Crystal record: Nb4Co3Ni3Ga2 (Pm)

This crystal was built from Nb2Co3Al (P63/mmc) by replacing 50% of the Co by Ni in an ordered pattern, then replacing Al by Ga.

We optimised the atoms and lattice with plane-wave r2SCAN in our DFT code, keeping the symmetry. For comparison we relaxed it with the hybrid HSE06 (our DFT code), PBEsol (our DFT code) and the machine-learned potential PET-OMat-S.

Computing times, on virtual CPUs of a shared AMD EPYC server
Method | k-points | One run
r2SCAN (our DFT code) | 7×7×4 | 3.4 min on 1 CPU
r2SCAN (VASP) | 7×7×4 | not given
PBEsol (our DFT code) | 7×7×4 | 1.7 min on 1 CPU
rMS-RPBEl (VASP) | 7×7×4 | not given
r2SCAN (our DFT code, second run) | 7×7×4 | 2.8 min on 1 CPU
HSE06 (our DFT code) | 7×7×4 | 2.2 min on 8 CPUs
PET-OMat-S | n/a | 1 s on 1 CPU
One run is the wall time to compute the 12-atom cell from scratch, at fixed geometry with those k-points, plus any analysis of its bands, orbitals and charges, which differs between methods.

The properties listed below are for a state with no moment on Co or Ni. HSE06 tends to make a metal's bands too wide and its moments too large, so a GGA is often nearer to measurement. The density of states is a broadened average over interpolated bands, and can be 20% or more from the value at the Fermi level itself.

data_Nb4Co3Ni3Ga2
_symmetry_space_group_name_H-M 'Pm'
_symmetry_Int_Tables_number 6
_cell_length_a 4.842
_cell_length_b 7.674
_cell_length_c 4.867
_cell_angle_alpha 90
_cell_angle_beta 119.51
_cell_angle_gamma 90
loop_
_atom_site_label
_atom_site_fract_x
_atom_site_fract_y
_atom_site_fract_z
Ga1 0.0013 0.2503 0.0007
Ni1 0.8277 0.5 0.17
Ni2 0.1709 0 0.8329
Co1 0.6523 0 0.8239
Ni3 0.3401 0.5 0.1642
Co2 0.8199 0.5 0.6493
Co3 0.1645 0 0.3451
Nb1 0.3396 0.3078 0.6672
Nb2 0.6715 0.1876 0.3394

At 0 K, PET-OMat-S finds no imaginary vibration in a supercell of 48 atoms.

Property | Method and value
Formation energy (eV/atom) | r2SCAN gives −0.245, HSE06 gives −0.070, PBEsol gives −0.332, PET-OMat-S gives −0.284
Volume per atom (Å³) | r2SCAN gives 13.12, HSE06 gives 13.02, PBEsol gives 12.93, PET-OMat-S gives 13.42
Bulk modulus (GPa) | PET-OMat-S gives 183
Density of states within 0.4 eV of E_F (states/eV per atom) | r2SCAN gives 1.09, HSE06 gives 0.75, PBEsol gives 1.15

It has no band gap in r2SCAN, and the states at the Fermi level are mainly Nb d and Co d. It has none in HSE06 either.